Computed properties of C32H34N2O2Te2 (P-1)

This crystal was derived from C32H34N2O2S2 (P-1) by replacing S by Te.

r2SCAN+D3(BJ): meta-GGA DFT (our DFT code), gave the structure
HSE06+D3(BJ): hybrid DFT (VASP), at the r2SCAN+D3(BJ) geometry

Computing times, on virtual CPUs of a shared AMD EPYC server
Method | k-points | One run
r2SCAN+D3(BJ) (our DFT code) | 5×3×2 | 2.7 min on 2 CPUs
r2SCAN+D3(BJ) (VASP) | 5×3×2 | not given
MS0 (VASP) | 5×3×2 | not given
r2SCAN+rVV10 (our DFT code) | 5×3×2 | 71 s on 2 CPUs
r2SCANh (our DFT code) | 3×2×1 | 2.3 min on 2 CPUs
HSE06+D3(BJ) (VASP) | 3×2×1 | not given
One run is the wall time to compute the 72-atom cell from scratch, at fixed geometry with those k-points, plus any analysis of its bands, orbitals and charges, which differs between methods. Semilocal runs correct the energies, forces and stresses of HSE06+D3(BJ) (VASP) for a coarse k-mesh, and a single run's time leaves them out.

Spin-orbit coupling is left out of the properties listed below, though the crystal holds Te. The formation energy's elemental references include diamond-cubic C. The HSE06+D3(BJ) k-mesh is coarse, which can put its gap about 0.05 eV off.

The crystal is triclinic (P-1). Its primitive cell in POSCAR format:
C32H34N2O2Te2
1.0
5.0681 0.1095 -0.1427
0.7592 8.3631 -0.2099
0.2282 2.5063 15.6735
H C N O Te
34 32 2 2 2
Direct
0.667 0.5617 0.8525
0.333 0.4383 0.1475
0.4023 0.6845 0.7256
0.5977 0.3155 0.2744
0.4766 0.9549 0.6526
0.5234 0.0451 0.3474
0.8025 0.1089 0.7098
0.1975 0.8911 0.2902
0.102 0.3989 0.8245
0.898 0.6011 0.1755
0.869 0.2895 0.7829
0.131 0.7105 0.2171
0.1985 0.2319 0.6662
0.8015 0.7681 0.3338
0.42 0.3406 0.7147
0.58 0.6594 0.2853
0.8775 0.4749 0.6336
0.1225 0.5251 0.3664
0.0457 0.5789 0.7006
0.9543 0.4211 0.2994
0.2446 0.4861 0.5309
0.7554 0.5139 0.4691
0.4372 0.568 0.6026
0.5628 0.432 0.3974
0.9118 0.7293 0.52
0.0882 0.2707 0.48
0.0852 0.8065 0.598
0.9148 0.1935 0.402
0.3128 0.744 0.4254
0.6872 0.256 0.5746
0.4723 0.832 0.5035
0.5277 0.168 0.4965
0.1828 0.9352 0.4506
0.8172 0.0648 0.5494
0.8846 0.7674 0.856
0.1154 0.2326 0.144
0.6996 0.6812 0.8224
0.3004 0.3188 0.1776
0.5509 0.7501 0.7502
0.4491 0.2499 0.2498
0.5909 0.9034 0.7097
0.4091 0.0966 0.2903
0.7736 0.9908 0.7422
0.2264 0.0092 0.2578
0.9207 0.9268 0.8172
0.0793 0.0732 0.1828
0.1082 0.002 0.8613
0.8918 0.998 0.1387
0.2373 0.9175 0.9339
0.7627 0.0825 0.0661
0.4166 0.0141 0.9648
0.5834 0.9859 0.0352
0.392 0.1671 0.9039
0.608 0.8329 0.0961
0.0811 0.2975 0.7893
0.9189 0.7025 0.2107
0.2092 0.3319 0.7034
0.7908 0.6681 0.2966
0.0771 0.4908 0.6556
0.9229 0.5092 0.3444
0.2321 0.5635 0.5813
0.7679 0.4365 0.4187
0.1116 0.7339 0.5456
0.8884 0.2661 0.4544
0.2783 0.8162 0.4775
0.7217 0.1838 0.5225
0.2006 0.154 0.8437
0.7994 0.846 0.1563
0.5125 0.2861 0.9044
0.4875 0.7139 0.0956
0.1295 0.6889 0.9641
0.8705 0.3111 0.0359

At 0 K, rVV10 in our DFT code finds no imaginary vibration at the zone centre.

Property | Method and value
Band gap (eV) | r2SCAN+D3(BJ) gives 0.56, HSE06+D3(BJ) gives 1.01
Formation energy (eV/atom) | r2SCAN+D3(BJ) gives −0.120
Volume per atom (Å³) | r2SCAN+D3(BJ) gives 9.25

In r2SCAN+D3(BJ) the gap is indirect; the conduction edge is mainly C p. The machine-learned potential MACE-MPA-0+D3(BJ) has no result, as it relaxes the crystal to another structure.